Relaxed structures: SnWN2Se2

In SnWN2Se2, every Sn atom was replaced by V or Pb. Each began in the structure of SnWN2Se2, and the atoms and the lattice relaxed within its symmetry.

VWN2Se2 (P4mm), held on the lattice of SnWN2Se2, relaxed in PBE+D3(BJ) (VASP):
{"group": "P4mm", "cell": {"a": 3.784, "c": 7.556}, "sites": [["N", "2c", 0, 0.5, 0.002], ["Se", "1a", 0, 0, 0.6195], ["Se", "1b", 0.5, 0.5, 0.3721], ["V", "1b", 0.5, 0.5, 0.0855], ["W", "1a", 0, 0, 0.9189]]}
